Relaxed structures: PbO

A uniaxial stress strained PbO along [001]. Positive strain is tensile. The atoms and the rest of the lattice relaxed, so that the only stress is the imposed one.

PbO (Pbcm), -1.6% uniaxial strain along [001], relaxed in HSE06+D3 (VASP):
{"group": "Pbcm", "cell": {"a": 6.068, "b": 5.7, "c": 4.627}, "sites": [["O", "4d", 0.1255, 0.6008, 0.75], ["Pb", "4d", 0.2233, 0.5177, 0.25]]}

PbO (Pbcm), -1.6% uniaxial strain along [001], relaxed in rev-vdW-DF2 (VASP):
{"group": "Pbcm", "cell": {"a": 5.968, "b": 5.591, "c": 4.709}, "sites": [["O", "4d", 0.1358, 0.5932, 0.75], ["Pb", "4d", 0.2304, 0.51, 0.25]]}

PbO (Pbcm), -1.6% uniaxial strain along [001], relaxed in r2SCAN+D3(BJ) (VASP):
{"group": "Pbcm", "cell": {"a": 5.962, "b": 5.586, "c": 4.647}, "sites": [["O", "4d", 0.1313, 0.5965, 0.75], ["Pb", "4d", 0.2298, 0.5114, 0.25]]}

PbO (Pbcm), -0.8% uniaxial strain along [001], relaxed in HSE06+D3 (VASP):
{"group": "Pbcm", "cell": {"a": 6.056, "b": 5.674, "c": 4.665}, "sites": [["O", "4d", 0.1267, 0.5994, 0.75], ["Pb", "4d", 0.2232, 0.5177, 0.25]]}

PbO (Pbcm), -0.8% uniaxial strain along [001], relaxed in rev-vdW-DF2 (VASP):
{"group": "Pbcm", "cell": {"a": 5.954, "b": 5.56, "c": 4.747}, "sites": [["O", "4d", 0.1372, 0.5909, 0.75], ["Pb", "4d", 0.2304, 0.5099, 0.25]]}

PbO (Pbcm), -0.8% uniaxial strain along [001], relaxed in r2SCAN+D3(BJ) (VASP):
{"group": "Pbcm", "cell": {"a": 5.95, "b": 5.557, "c": 4.685}, "sites": [["O", "4d", 0.1325, 0.5946, 0.75], ["Pb", "4d", 0.2297, 0.5114, 0.25]]}

PbO (Pbcm), +0.8% uniaxial strain along [001], relaxed in HSE06+D3 (VASP):
{"group": "Pbcm", "cell": {"a": 6.039, "b": 5.624, "c": 4.74}, "sites": [["O", "4d", 0.1288, 0.5961, 0.75], ["Pb", "4d", 0.2227, 0.5178, 0.25]]}

PbO (Pbcm), +0.8% uniaxial strain along [001], relaxed in rev-vdW-DF2 (VASP):
{"group": "Pbcm", "cell": {"a": 5.929, "b": 5.498, "c": 4.824}, "sites": [["O", "4d", 0.1398, 0.5861, 0.75], ["Pb", "4d", 0.2303, 0.5098, 0.25]]}

PbO (Pbcm), +0.8% uniaxial strain along [001], relaxed in r2SCAN+D3(BJ) (VASP):
{"group": "Pbcm", "cell": {"a": 5.927, "b": 5.502, "c": 4.761}, "sites": [["O", "4d", 0.1348, 0.5906, 0.75], ["Pb", "4d", 0.2296, 0.5114, 0.25]]}

PbO (Pbcm), +1.6% uniaxial strain along [001], relaxed in HSE06+D3 (VASP):
{"group": "Pbcm", "cell": {"a": 6.029, "b": 5.6, "c": 4.778}, "sites": [["O", "4d", 0.1298, 0.5945, 0.75], ["Pb", "4d", 0.2226, 0.5179, 0.25]]}

PbO (Pbcm), +1.6% uniaxial strain along [001], relaxed in rev-vdW-DF2 (VASP):
{"group": "Pbcm", "cell": {"a": 5.918, "b": 5.467, "c": 4.862}, "sites": [["O", "4d", 0.141, 0.5835, 0.75], ["Pb", "4d", 0.2303, 0.5097, 0.25]]}

PbO (Pbcm), +1.6% uniaxial strain along [001], relaxed in r2SCAN+D3(BJ) (VASP):
{"group": "Pbcm", "cell": {"a": 5.917, "b": 5.474, "c": 4.798}, "sites": [["O", "4d", 0.1359, 0.5885, 0.75], ["Pb", "4d", 0.2295, 0.5114, 0.25]]}

PbO (Pbcm), +1.6% uniaxial strain along [001], other dimensions held, relaxed in HSE06+D3 (VASP):
{"group": "Pbcm", "cell": {"a": 6.051, "b": 5.649, "c": 4.778}, "sites": [["O", "4d", 0.1285, 0.596, 0.75], ["Pb", "4d", 0.2213, 0.5197, 0.25]]}

PbO (Pbcm), +1.6% uniaxial strain along [001], other dimensions held, relaxed in rev-vdW-DF2 (VASP):
{"group": "Pbcm", "cell": {"a": 5.941, "b": 5.529, "c": 4.862}, "sites": [["O", "4d", 0.1398, 0.5863, 0.75], ["Pb", "4d", 0.2288, 0.5117, 0.25]]}

PbO (Pbcm), +1.6% uniaxial strain along [001], other dimensions held, relaxed in r2SCAN+D3(BJ) (VASP):
{"group": "Pbcm", "cell": {"a": 5.937, "b": 5.531, "c": 4.798}, "sites": [["O", "4d", 0.1348, 0.5907, 0.75], ["Pb", "4d", 0.2282, 0.5132, 0.25]]}
